Relaxed structures: Mg3ZnSe4

In Mg3ZnSe4, every Se atom was replaced by S or Te. Each began in the structure of Mg3ZnSe4, and the atoms and the lattice relaxed within its symmetry.

Mg3ZnSe4 (I-42m), relaxed in r2SCAN+rVV10:
{"group": "I-42m", "cell": {"a": 5.861, "c": 11.701}, "sites": [["Mg", "2a", 0, 0, 0], ["Mg", "4d", 0, 0.5, 0.25], ["Se", "8i", 0.2421, 0.2421, 0.6218], ["Zn", "2b", 0, 0, 0.5]]}

Mg3ZnS4 (I-42m), relaxed in r2SCAN:
{"group": "I-42m", "cell": {"a": 5.598, "c": 11.176}, "sites": [["Mg", "2a", 0, 0, 0], ["Mg", "4d", 0, 0.5, 0.25], ["S", "8i", 0.2424, 0.2424, 0.6219], ["Zn", "2b", 0, 0, 0.5]]}

Mg3ZnS4 (I-42m), relaxed in PBEsol:
{"group": "I-42m", "cell": {"a": 5.583, "c": 11.14}, "sites": [["Mg", "2a", 0, 0, 0], ["Mg", "4d", 0, 0.5, 0.25], ["S", "8i", 0.2413, 0.2413, 0.6215], ["Zn", "2b", 0, 0, 0.5]]}

Mg3ZnS4 (I-42m), relaxed in r2SCAN+rVV10:
{"group": "I-42m", "cell": {"a": 5.582, "c": 11.143}, "sites": [["Mg", "2a", 0, 0, 0], ["Mg", "4d", 0, 0.5, 0.25], ["S", "8i", 0.2423, 0.2423, 0.6219], ["Zn", "2b", 0, 0, 0.5]]}

Mg3ZnTe4 (I-42m), relaxed in r2SCAN:
{"group": "I-42m", "cell": {"a": 6.383, "c": 12.744}, "sites": [["Mg", "2a", 0, 0, 0], ["Mg", "4d", 0, 0.5, 0.25], ["Te", "8i", 0.2408, 0.2408, 0.6213], ["Zn", "2b", 0, 0, 0.5]]}

Mg3ZnTe4 (I-42m), relaxed in PBEsol:
{"group": "I-42m", "cell": {"a": 6.351, "c": 12.676}, "sites": [["Mg", "2a", 0, 0, 0], ["Mg", "4d", 0, 0.5, 0.25], ["Te", "8i", 0.2397, 0.2397, 0.6208], ["Zn", "2b", 0, 0, 0.5]]}

Mg3ZnTe4 (I-42m), relaxed in r2SCAN+rVV10:
{"group": "I-42m", "cell": {"a": 6.356, "c": 12.689}, "sites": [["Mg", "2a", 0, 0, 0], ["Mg", "4d", 0, 0.5, 0.25], ["Te", "8i", 0.2406, 0.2406, 0.6212], ["Zn", "2b", 0, 0, 0.5]]}

Mg3ZnS4 (I-42m), held on the lattice of Mg3ZnSe4, relaxed in r2SCAN:
{"group": "I-42m", "cell": {"a": 5.881, "c": 11.742}, "sites": [["Mg", "2a", 0, 0, 0], ["Mg", "4d", 0, 0.5, 0.25], ["S", "8i", 0.2419, 0.2419, 0.6218], ["Zn", "2b", 0, 0, 0.5]]}

Mg3ZnS4 (I-42m), held on the lattice of Mg3ZnSe4, relaxed in PBEsol:
{"group": "I-42m", "cell": {"a": 5.866, "c": 11.707}, "sites": [["Mg", "2a", 0, 0, 0], ["Mg", "4d", 0, 0.5, 0.25], ["S", "8i", 0.2405, 0.2405, 0.6212], ["Zn", "2b", 0, 0, 0.5]]}

Mg3ZnS4 (I-42m), held on the lattice of Mg3ZnSe4, relaxed in r2SCAN+rVV10:
{"group": "I-42m", "cell": {"a": 5.861, "c": 11.701}, "sites": [["Mg", "2a", 0, 0, 0], ["Mg", "4d", 0, 0.5, 0.25], ["S", "8i", 0.2417, 0.2417, 0.6217], ["Zn", "2b", 0, 0, 0.5]]}
